Relaxed structures: In5AlP6

Biaxial strain was applied to In5AlP6 in the (001) plane. Positive strain is tensile. Indices refer to the conventional cell of the ordered crystal (Pm). On the cubic axes of the simpler crystal in which Al and In aren't told apart, (001) is of the type {111}. The atoms and the rest of the lattice relaxed, so that the only stress is the imposed one.

In5AlP6 (Pm), -2% biaxial strain in the (001) plane, relaxed in PBE (VASP):
{"group": "Pm", "cell": {"a": 7.055, "b": 4.075, "c": 10.298, "beta": 90.01}, "sites": [["Al", "1b", 0.4996, 0.5, 0.9994], ["In", "1a", 0.3372, 0, 0.6724], ["In", "1a", 0.6636, 0, 0.3235], ["In", "1a", 0.9997, 0, 0.9985], ["In", "1b", 0.1702, 0.5, 0.3319], ["In", "1b", 0.8291, 0.5, 0.6636], ["P", "1a", 0.3361, 0, 0.4237], ["P", "1a", 0.6505, 0, 0.0734], ["P", "1a", 0.9985, 0, 0.7505], ["P", "1b", 0.1829, 0.5, 0.0817], ["P", "1b", 0.5013, 0.5, 0.7674], ["P", "1b", 0.8313, 0.5, 0.414]]}

In5AlP6 (Pm), -1% biaxial strain in the (001) plane, relaxed in PBE (VASP):
{"group": "Pm", "cell": {"a": 7.127, "b": 4.117, "c": 10.24, "beta": 90.01}, "sites": [["Al", "1b", 0.4995, 0.5, 0.9998], ["In", "1a", 0.337, 0, 0.6733], ["In", "1a", 0.6636, 0, 0.3246], ["In", "1a", 0.9997, 0, 0.9995], ["In", "1b", 0.1702, 0.5, 0.3327], ["In", "1b", 0.8295, 0.5, 0.6647], ["P", "1a", 0.3359, 0, 0.4228], ["P", "1a", 0.6505, 0, 0.0727], ["P", "1a", 0.9986, 0, 0.7497], ["P", "1b", 0.1829, 0.5, 0.0808], ["P", "1b", 0.5012, 0.5, 0.7663], ["P", "1b", 0.8315, 0.5, 0.4132]]}

In5AlP6 (Pm), +2% biaxial strain in the (001) plane, relaxed in PBE (VASP):
{"group": "Pm", "cell": {"a": 7.343, "b": 4.241, "c": 10.076, "beta": 90.0}, "sites": [["Al", "1b", 0.4992, 0.5, 0.9991], ["In", "1a", 0.3362, 0, 0.3244], ["In", "1a", 0.6638, 0, 0.6723], ["In", "1a", 0.9998, 0, 0.998], ["In", "1b", 0.1702, 0.5, 0.665], ["In", "1b", 0.8303, 0.5, 0.3325], ["P", "1a", 0.3354, 0, 0.5797], ["P", "1a", 0.6504, 0, 0.9291], ["P", "1a", 0.9988, 0, 0.2526], ["P", "1b", 0.1829, 0.5, 0.9217], ["P", "1b", 0.501, 0.5, 0.2366], ["P", "1b", 0.8319, 0.5, 0.589]]}

In5AlP6 (Pm), +2% biaxial strain in the (001) plane, other dimensions held, relaxed in PBE (VASP):
{"group": "Pm", "cell": {"a": 7.343, "b": 4.241, "c": 10.183, "beta": 90.0}, "sites": [["Al", "1b", 0.499, 0.5, 0.0004], ["In", "1a", 0, 0, 0.0011], ["In", "1a", 0.3362, 0, 0.675], ["In", "1a", 0.6638, 0, 0.3272], ["In", "1b", 0.1702, 0.5, 0.3345], ["In", "1b", 0.8302, 0.5, 0.6669], ["P", "1a", 0.3355, 0, 0.4207], ["P", "1a", 0.6506, 0, 0.0716], ["P", "1a", 0.9988, 0, 0.748], ["P", "1b", 0.1828, 0.5, 0.0789], ["P", "1b", 0.5009, 0.5, 0.764], ["P", "1b", 0.8319, 0.5, 0.4117]]}
